Relaxed structures: Hf2ZrTi3N6

A uniaxial stress strained Hf2ZrTi3N6 along [100]. Positive strain is tensile. Indices refer to the conventional cell of the ordered crystal (C2/m). On the hexagonal axes of the simpler crystal in which Zr and Hf aren't told apart, [100] is of the type <10-10>. The atoms and the rest of the lattice relaxed, so that the only stress is the imposed one.

Hf2ZrTi3N6 (C2/m), relaxed in PBEsol (our DFT code):
{"group": "C2/m", "cell": {"a": 5.372, "b": 9.305, "c": 5.329, "beta": 109.66}, "sites": [["Hf", "4g", 0, 0.3335, 0], ["N", "4i", 0.2495, 0, 0.7367], ["N", "8j", 0.2438, 0.3313, 0.7372], ["Ti", "2d", 0, 0.5, 0.5], ["Ti", "4h", 0, 0.1662, 0.5], ["Zr", "2a", 0, 0, 0]]}

Hf2ZrTi3N6 (C2/m), relaxed in MS1 (VASP):
{"group": "C2/m", "cell": {"a": 5.409, "b": 9.362, "c": 5.362, "beta": 109.62}, "sites": [["Hf", "4g", 0, 0.3335, 0], ["N", "4i", 0.2483, 0.5, 0.2614], ["N", "8j", 0.2439, 0.3306, 0.7395], ["Ti", "2d", 0, 0.5, 0.5], ["Ti", "4h", 0, 0.166, 0.5], ["Zr", "2a", 0, 0, 0]]}

Hf2ZrTi3N6 (C2/m), relaxed in r2SCAN+SOC (our DFT code):
{"group": "C2/m", "cell": {"a": 5.41, "b": 9.37, "c": 5.36, "beta": 109.66}, "sites": [["Hf", "4g", 0, 0.3335, 0], ["N", "4i", 0.2489, 0.5, 0.2614], ["N", "8j", 0.2441, 0.3309, 0.7396], ["Ti", "2d", 0, 0.5, 0.5], ["Ti", "4h", 0, 0.1666, 0.5], ["Zr", "2a", 0, 0, 0]]}

Hf2ZrTi3N6 (C2/m), relaxed in HSE03+SOC (our DFT code):
{"group": "C2/m", "cell": {"a": 5.384, "b": 9.331, "c": 5.343, "beta": 109.63}, "sites": [["Hf", "4g", 0, 0.3335, 0], ["N", "4i", 0.2498, 0, 0.7363], ["N", "8j", 0.2438, 0.3313, 0.7374], ["Ti", "2d", 0, 0.5, 0.5], ["Ti", "4h", 0, 0.1669, 0.5], ["Zr", "2a", 0, 0, 0]]}

Hf2ZrTi3N6 (C2/m), -1.6% uniaxial strain along [100], relaxed in r2SCAN (our DFT code):
{"group": "C2/m", "cell": {"a": 5.325, "b": 9.404, "c": 5.381, "beta": 109.49}, "sites": [["Hf", "4g", 0, 0.3336, 0], ["N", "4i", 0.249, 0.5, 0.2623], ["N", "8j", 0.2447, 0.3309, 0.7387], ["Ti", "2d", 0, 0.5, 0.5], ["Ti", "4h", 0, 0.1664, 0.5], ["Zr", "2a", 0, 0, 0]]}

Hf2ZrTi3N6 (C2/m), -1.6% uniaxial strain along [100], relaxed in PBEsol (our DFT code):
{"group": "C2/m", "cell": {"a": 5.286, "b": 9.335, "c": 5.352, "beta": 109.52}, "sites": [["Hf", "4g", 0, 0.3336, 0], ["N", "4i", 0.2496, 0, 0.736], ["N", "8j", 0.2443, 0.3313, 0.7366], ["Ti", "2d", 0, 0.5, 0.5], ["Ti", "4h", 0, 0.1662, 0.5], ["Zr", "2a", 0, 0, 0]]}

Hf2ZrTi3N6 (C2/m), -1.6% uniaxial strain along [100], relaxed in r2SCAN+SOC (our DFT code):
{"group": "C2/m", "cell": {"a": 5.324, "b": 9.401, "c": 5.38, "beta": 109.48}, "sites": [["Hf", "4g", 0, 0.3336, 0], ["N", "4i", 0.2488, 0.5, 0.2622], ["N", "8j", 0.2448, 0.3308, 0.7389], ["Ti", "2d", 0, 0.5, 0.5], ["Ti", "4h", 0, 0.1665, 0.5], ["Zr", "2a", 0, 0, 0]]}

Hf2ZrTi3N6 (C2/m), -1.6% uniaxial strain along [100], relaxed in HSE06 (our DFT code):
{"group": "C2/m", "cell": {"a": 5.296, "b": 9.358, "c": 5.362, "beta": 109.46}, "sites": [["Hf", "4g", 0, 0.3336, 0], ["N", "4i", 0.2499, 0, 0.7351], ["N", "8j", 0.2445, 0.3312, 0.7365], ["Ti", "2d", 0, 0.5, 0.5], ["Ti", "4h", 0, 0.1671, 0.5], ["Zr", "2a", 0, 0, 0]]}

Hf2ZrTi3N6 (C2/m), -1.6% uniaxial strain along [100], relaxed in HSE03+SOC (our DFT code):
{"group": "C2/m", "cell": {"a": 5.298, "b": 9.361, "c": 5.364, "beta": 109.46}, "sites": [["Hf", "4g", 0, 0.3336, 0], ["N", "4i", 0.2499, 0, 0.7354], ["N", "8j", 0.2444, 0.3312, 0.7367], ["Ti", "2d", 0, 0.5, 0.5], ["Ti", "4h", 0, 0.1668, 0.5], ["Zr", "2a", 0, 0, 0]]}

Hf2ZrTi3N6 (C2/m), -0.8% uniaxial strain along [100], relaxed in r2SCAN (our DFT code):
{"group": "C2/m", "cell": {"a": 5.368, "b": 9.388, "c": 5.37, "beta": 109.57}, "sites": [["Hf", "4g", 0, 0.3336, 0], ["N", "4i", 0.249, 0.5, 0.2619], ["N", "8j", 0.2444, 0.3309, 0.739], ["Ti", "2d", 0, 0.5, 0.5], ["Ti", "4h", 0, 0.1665, 0.5], ["Zr", "2a", 0, 0, 0]]}

Hf2ZrTi3N6 (C2/m), -0.8% uniaxial strain along [100], relaxed in PBEsol (our DFT code):
{"group": "C2/m", "cell": {"a": 5.329, "b": 9.32, "c": 5.34, "beta": 109.59}, "sites": [["Hf", "4g", 0, 0.3335, 0], ["N", "4i", 0.2496, 0, 0.7363], ["N", "8j", 0.244, 0.3313, 0.7369], ["Ti", "2d", 0, 0.5, 0.5], ["Ti", "4h", 0, 0.1662, 0.5], ["Zr", "2a", 0, 0, 0]]}

Hf2ZrTi3N6 (C2/m), -0.8% uniaxial strain along [100], relaxed in r2SCAN+SOC (our DFT code):
{"group": "C2/m", "cell": {"a": 5.367, "b": 9.385, "c": 5.37, "beta": 109.56}, "sites": [["Hf", "4g", 0, 0.3336, 0], ["N", "4i", 0.2489, 0.5, 0.2618], ["N", "8j", 0.2444, 0.3309, 0.7392], ["Ti", "2d", 0, 0.5, 0.5], ["Ti", "4h", 0, 0.1666, 0.5], ["Zr", "2a", 0, 0, 0]]}

Hf2ZrTi3N6 (C2/m), -0.8% uniaxial strain along [100], relaxed in HSE06 (our DFT code):
{"group": "C2/m", "cell": {"a": 5.339, "b": 9.345, "c": 5.352, "beta": 109.54}, "sites": [["Hf", "4g", 0, 0.3335, 0], ["N", "4i", 0.2499, 0, 0.7355], ["N", "8j", 0.2442, 0.3313, 0.737], ["Ti", "2d", 0, 0.5, 0.5], ["Ti", "4h", 0, 0.1671, 0.5], ["Zr", "2a", 0, 0, 0]]}

Hf2ZrTi3N6 (C2/m), -0.8% uniaxial strain along [100], relaxed in HSE03+SOC (our DFT code):
{"group": "C2/m", "cell": {"a": 5.341, "b": 9.346, "c": 5.354, "beta": 109.54}, "sites": [["Hf", "4g", 0, 0.3336, 0], ["N", "4i", 0.2499, 0, 0.7358], ["N", "8j", 0.2441, 0.3312, 0.737], ["Ti", "2d", 0, 0.5, 0.5], ["Ti", "4h", 0, 0.1668, 0.5], ["Zr", "2a", 0, 0, 0]]}

Hf2ZrTi3N6 (C2/m), +0.8% uniaxial strain along [100], relaxed in r2SCAN (our DFT code):
{"group": "C2/m", "cell": {"a": 5.455, "b": 9.358, "c": 5.352, "beta": 109.77}, "sites": [["Hf", "4g", 0, 0.3334, 0], ["N", "4i", 0.2492, 0.5, 0.2612], ["N", "8j", 0.2438, 0.331, 0.7397], ["Ti", "2d", 0, 0.5, 0.5], ["Ti", "4h", 0, 0.1666, 0.5], ["Zr", "2a", 0, 0, 0]]}

Hf2ZrTi3N6 (C2/m), +0.8% uniaxial strain along [100], relaxed in PBEsol (our DFT code):
{"group": "C2/m", "cell": {"a": 5.415, "b": 9.29, "c": 5.318, "beta": 109.75}, "sites": [["Hf", "4g", 0, 0.3334, 0], ["N", "4i", 0.2494, 0, 0.737], ["N", "8j", 0.2435, 0.3314, 0.7376], ["Ti", "2d", 0, 0.5, 0.5], ["Ti", "4h", 0, 0.1662, 0.5], ["Zr", "2a", 0, 0, 0]]}

Hf2ZrTi3N6 (C2/m), +0.8% uniaxial strain along [100], relaxed in r2SCAN+SOC (our DFT code):
{"group": "C2/m", "cell": {"a": 5.454, "b": 9.355, "c": 5.351, "beta": 109.77}, "sites": [["Hf", "4g", 0, 0.3334, 0], ["N", "4i", 0.249, 0.5, 0.261], ["N", "8j", 0.2438, 0.331, 0.7399], ["Ti", "2d", 0, 0.5, 0.5], ["Ti", "4h", 0, 0.1666, 0.5], ["Zr", "2a", 0, 0, 0]]}

Hf2ZrTi3N6 (C2/m), +0.8% uniaxial strain along [100], relaxed in HSE06 (our DFT code):
{"group": "C2/m", "cell": {"a": 5.425, "b": 9.312, "c": 5.332, "beta": 109.73}, "sites": [["Hf", "4g", 0, 0.3333, 0], ["N", "4i", 0.2497, 0, 0.7364], ["N", "8j", 0.2434, 0.3314, 0.7377], ["Ti", "2d", 0, 0.5, 0.5], ["Ti", "4h", 0, 0.1672, 0.5], ["Zr", "2a", 0, 0, 0]]}

Hf2ZrTi3N6 (C2/m), +0.8% uniaxial strain along [100], relaxed in HSE03+SOC (our DFT code):
{"group": "C2/m", "cell": {"a": 5.427, "b": 9.315, "c": 5.334, "beta": 109.74}, "sites": [["Hf", "4g", 0, 0.3334, 0], ["N", "4i", 0.2497, 0, 0.7367], ["N", "8j", 0.2434, 0.3313, 0.7378], ["Ti", "2d", 0, 0.5, 0.5], ["Ti", "4h", 0, 0.1669, 0.5], ["Zr", "2a", 0, 0, 0]]}

Hf2ZrTi3N6 (C2/m), +1.6% uniaxial strain along [100], relaxed in r2SCAN (our DFT code):
{"group": "C2/m", "cell": {"a": 5.498, "b": 9.342, "c": 5.344, "beta": 109.9}, "sites": [["Hf", "4g", 0, 0.3333, 0], ["N", "4i", 0.2493, 0.5, 0.2608], ["N", "8j", 0.2434, 0.3311, 0.7401], ["Ti", "2d", 0, 0.5, 0.5], ["Ti", "4h", 0, 0.1666, 0.5], ["Zr", "2a", 0, 0, 0]]}

Hf2ZrTi3N6 (C2/m), +1.6% uniaxial strain along [100], relaxed in PBEsol (our DFT code):
{"group": "C2/m", "cell": {"a": 5.458, "b": 9.275, "c": 5.309, "beta": 109.85}, "sites": [["Hf", "4g", 0, 0.3334, 0], ["N", "4i", 0.2493, 0, 0.7374], ["N", "8j", 0.2432, 0.3314, 0.7379], ["Ti", "2d", 0, 0.5, 0.5], ["Ti", "4h", 0, 0.1662, 0.5], ["Zr", "2a", 0, 0, 0]]}

Hf2ZrTi3N6 (C2/m), +1.6% uniaxial strain along [100], relaxed in MS1 (VASP):
{"group": "C2/m", "cell": {"a": 5.495, "b": 9.329, "c": 5.345, "beta": 109.83}, "sites": [["Hf", "4g", 0, 0.3334, 0], ["N", "4i", 0.2484, 0.5, 0.2606], ["N", "8j", 0.2432, 0.3307, 0.7403], ["Ti", "2d", 0, 0.5, 0.5], ["Ti", "4h", 0, 0.1664, 0.5], ["Zr", "2a", 0, 0, 0]]}

Hf2ZrTi3N6 (C2/m), +1.6% uniaxial strain along [100], relaxed in r2SCAN+SOC (our DFT code):
{"group": "C2/m", "cell": {"a": 5.497, "b": 9.34, "c": 5.343, "beta": 109.9}, "sites": [["Hf", "4g", 0, 0.3334, 0], ["N", "4i", 0.2491, 0.5, 0.2606], ["N", "8j", 0.2434, 0.331, 0.7403], ["Ti", "2d", 0, 0.5, 0.5], ["Ti", "4h", 0, 0.1666, 0.5], ["Zr", "2a", 0, 0, 0]]}

Hf2ZrTi3N6 (C2/m), +1.6% uniaxial strain along [100], relaxed in HSE06 (our DFT code):
{"group": "C2/m", "cell": {"a": 5.468, "b": 9.295, "c": 5.324, "beta": 109.85}, "sites": [["Hf", "4g", 0, 0.3332, 0], ["N", "4i", 0.2495, 0, 0.7368], ["N", "8j", 0.2429, 0.3314, 0.7381], ["Ti", "2d", 0, 0.5, 0.5], ["Ti", "4h", 0, 0.1673, 0.5], ["Zr", "2a", 0, 0, 0]]}

Hf2ZrTi3N6 (C2/m), +1.6% uniaxial strain along [100], relaxed in HSE03+SOC (our DFT code):
{"group": "C2/m", "cell": {"a": 5.47, "b": 9.299, "c": 5.326, "beta": 109.86}, "sites": [["Hf", "4g", 0, 0.3333, 0], ["N", "4i", 0.2495, 0, 0.7371], ["N", "8j", 0.243, 0.3314, 0.7382], ["Ti", "2d", 0, 0.5, 0.5], ["Ti", "4h", 0, 0.167, 0.5], ["Zr", "2a", 0, 0, 0]]}

Hf2ZrTi3N6 (C2/m), +1.6% uniaxial strain along [100], relaxed in LDA (SIESTA):
{"group": "C2/m", "cell": {"a": 5.421, "b": 9.213, "c": 5.275, "beta": 109.81}, "sites": [["Hf", "4g", 0, 0.3334, 0], ["N", "4i", 0.25, 0, 0.7374], ["N", "8j", 0.2429, 0.3311, 0.7379], ["Ti", "2d", 0, 0.5, 0.5], ["Ti", "4h", 0, 0.1663, 0.5], ["Zr", "2a", 0, 0, 0]]}

Hf2ZrTi3N6 (C2/m), +1.6% uniaxial strain along [100], other dimensions held, relaxed in r2SCAN (our DFT code):
{"group": "C2/m", "cell": {"a": 5.498, "b": 9.373, "c": 5.371, "beta": 109.96}, "sites": [["Hf", "4g", 0, 0.3334, 0], ["N", "4i", 0.2491, 0.5, 0.2606], ["N", "8j", 0.2435, 0.331, 0.7404], ["Ti", "2d", 0, 0.5, 0.5], ["Ti", "4h", 0, 0.1667, 0.5], ["Zr", "2a", 0, 0, 0]]}

Hf2ZrTi3N6 (C2/m), +1.6% uniaxial strain along [100], other dimensions held, relaxed in PBEsol (our DFT code):
{"group": "C2/m", "cell": {"a": 5.458, "b": 9.305, "c": 5.338, "beta": 109.95}, "sites": [["Hf", "4g", 0, 0.3334, 0], ["N", "4i", 0.2494, 0, 0.7376], ["N", "8j", 0.2432, 0.3314, 0.7382], ["Ti", "2d", 0, 0.5, 0.5], ["Ti", "4h", 0, 0.1663, 0.5], ["Zr", "2a", 0, 0, 0]]}

Hf2ZrTi3N6 (C2/m), +1.6% uniaxial strain along [100], other dimensions held, relaxed in r2SCAN+SOC (our DFT code):
{"group": "C2/m", "cell": {"a": 5.497, "b": 9.37, "c": 5.37, "beta": 109.95}, "sites": [["Hf", "4g", 0, 0.3334, 0], ["N", "4i", 0.2489, 0.5, 0.2604], ["N", "8j", 0.2435, 0.331, 0.7406], ["Ti", "2d", 0, 0.5, 0.5], ["Ti", "4h", 0, 0.1668, 0.5], ["Zr", "2a", 0, 0, 0]]}

Hf2ZrTi3N6 (C2/m), +1.6% uniaxial strain along [100], other dimensions held, relaxed in HSE06 (our DFT code):
{"group": "C2/m", "cell": {"a": 5.468, "b": 9.33, "c": 5.351, "beta": 109.93}, "sites": [["Hf", "4g", 0, 0.3332, 0], ["N", "4i", 0.2497, 0, 0.737], ["N", "8j", 0.2431, 0.3314, 0.7385], ["Ti", "2d", 0, 0.5, 0.5], ["Ti", "4h", 0, 0.1676, 0.5], ["Zr", "2a", 0, 0, 0]]}

Hf2ZrTi3N6 (C2/m), +1.6% uniaxial strain along [100], other dimensions held, relaxed in HSE03+SOC (our DFT code):
{"group": "C2/m", "cell": {"a": 5.47, "b": 9.332, "c": 5.354, "beta": 109.93}, "sites": [["Hf", "4g", 0, 0.3333, 0], ["N", "4i", 0.2497, 0, 0.7373], ["N", "8j", 0.2431, 0.3313, 0.7385], ["Ti", "2d", 0, 0.5, 0.5], ["Ti", "4h", 0, 0.1672, 0.5], ["Zr", "2a", 0, 0, 0]]}
